Relaxed structures: HfTiMoPd

In HfTiMoPd, every Pd atom was replaced by Ni, Cu, Ag or Pt. Each began in the structure of HfTiMoPd, and the atoms and the lattice relaxed within its symmetry.

HfTiMoPd (P4mm), relaxed in TM (VASP):
{"group": "P4mm", "cell": {"a": 3.24, "c": 6.361}, "sites": [["Hf", "1a", 0, 0, 0.9978], ["Mo", "1b", 0.5, 0.5, 0.2549], ["Pd", "1b", 0.5, 0.5, 0.7361], ["Ti", "1a", 0, 0, 0.4796]]}

HfTiMoPd (P4mm), relaxed in HSE06 (our DFT code):
{"group": "P4mm", "cell": {"a": 3.247, "c": 6.414}, "sites": [["Hf", "1a", 0, 0, 0.001], ["Mo", "1b", 0.5, 0.5, 0.2572], ["Pd", "1b", 0.5, 0.5, 0.7369], ["Ti", "1a", 0, 0, 0.4732]]}

HfTiMoNi (P4mm), relaxed in TM (VASP):
{"group": "P4mm", "cell": {"a": 3.188, "c": 6.164}, "sites": [["Hf", "1a", 0, 0, 0.9845], ["Mo", "1b", 0.5, 0.5, 0.2567], ["Ni", "1b", 0.5, 0.5, 0.7358], ["Ti", "1a", 0, 0, 0.4914]]}

HfTiMoCu (P4mm), relaxed in TM (VASP):
{"group": "P4mm", "cell": {"a": 3.241, "c": 6.132}, "sites": [["Cu", "1b", 0.5, 0.5, 0.7318], ["Hf", "1a", 0, 0, 0.9928], ["Mo", "1b", 0.5, 0.5, 0.2567], ["Ti", "1a", 0, 0, 0.4871]]}

HfTiMoAg (P4mm), relaxed in PBEsol (our DFT code):
{"group": "P4mm", "cell": {"a": 3.262, "c": 6.485}, "sites": [["Ag", "1b", 0.5, 0.5, 0.7305], ["Hf", "1a", 0, 0, 0.0124], ["Mo", "1b", 0.5, 0.5, 0.2572], ["Ti", "1a", 0, 0, 0.4684]]}

HfTiMoAg (P4mm), relaxed in TM (VASP):
{"group": "P4mm", "cell": {"a": 3.283, "c": 6.482}, "sites": [["Ag", "1b", 0.5, 0.5, 0.7318], ["Hf", "1a", 0, 0, 0.0111], ["Mo", "1b", 0.5, 0.5, 0.2555], ["Ti", "1a", 0, 0, 0.4699]]}

HfTiMoAg (P4mm), relaxed in HSE06 (our DFT code):
{"group": "P4mm", "cell": {"a": 3.285, "c": 6.607}, "sites": [["Ag", "1b", 0.5, 0.5, 0.7301], ["Hf", "1a", 0, 0, 0.0156], ["Mo", "1b", 0.5, 0.5, 0.2578], ["Ti", "1a", 0, 0, 0.465]]}

HfTiMoPt (P4mm), relaxed in PBEsol (our DFT code):
{"group": "P4mm", "cell": {"a": 3.236, "c": 6.29}, "sites": [["Hf", "1a", 0, 0, 0.9955], ["Mo", "1b", 0.5, 0.5, 0.2564], ["Pt", "1b", 0.5, 0.5, 0.7353], ["Ti", "1a", 0, 0, 0.4812]]}

HfTiMoPt (P4mm), relaxed in TM (VASP):
{"group": "P4mm", "cell": {"a": 3.248, "c": 6.312}, "sites": [["Hf", "1a", 0, 0, 0.9946], ["Mo", "1b", 0.5, 0.5, 0.2552], ["Pt", "1b", 0.5, 0.5, 0.7363], ["Ti", "1a", 0, 0, 0.4823]]}

HfTiMoPt (P4mm), relaxed in HSE06 (our DFT code):
{"group": "P4mm", "cell": {"a": 3.25, "c": 6.368}, "sites": [["Hf", "1a", 0, 0, 0.998], ["Mo", "1b", 0.5, 0.5, 0.2572], ["Pt", "1b", 0.5, 0.5, 0.7363], ["Ti", "1a", 0, 0, 0.4769]]}

HfTiMoCu (P4mm), held on the lattice of HfTiMoPd, relaxed in r2SCAN (our DFT code):
{"group": "P4mm", "cell": {"a": 3.249, "c": 6.395}, "sites": [["Cu", "1b", 0.5, 0.5, 0.7298], ["Hf", "1a", 0, 0, 0.9971], ["Mo", "1b", 0.5, 0.5, 0.2587], ["Ti", "1a", 0, 0, 0.4828]]}

HfTiMoCu (P4mm), held on the lattice of HfTiMoPd, relaxed in PBEsol (our DFT code):
{"group": "P4mm", "cell": {"a": 3.224, "c": 6.338}, "sites": [["Cu", "1b", 0.5, 0.5, 0.7288], ["Hf", "1a", 0, 0, 0.9968], ["Mo", "1b", 0.5, 0.5, 0.2594], ["Ti", "1a", 0, 0, 0.4834]]}

HfTiMoCu (P4mm), held on the lattice of HfTiMoPd, relaxed in TM (VASP):
{"group": "P4mm", "cell": {"a": 3.239, "c": 6.361}, "sites": [["Cu", "1b", 0.5, 0.5, 0.7295], ["Hf", "1a", 0, 0, 0.9959], ["Mo", "1b", 0.5, 0.5, 0.2579], ["Ti", "1a", 0, 0, 0.485]]}

HfTiMoCu (P4mm), held on the lattice of HfTiMoPd, relaxed in HSE06 (our DFT code):
{"group": "P4mm", "cell": {"a": 3.247, "c": 6.415}, "sites": [["Cu", "1b", 0.5, 0.5, 0.7287], ["Hf", "1a", 0, 0, 0.0033], ["Mo", "1b", 0.5, 0.5, 0.2603], ["Ti", "1a", 0, 0, 0.4761]]}
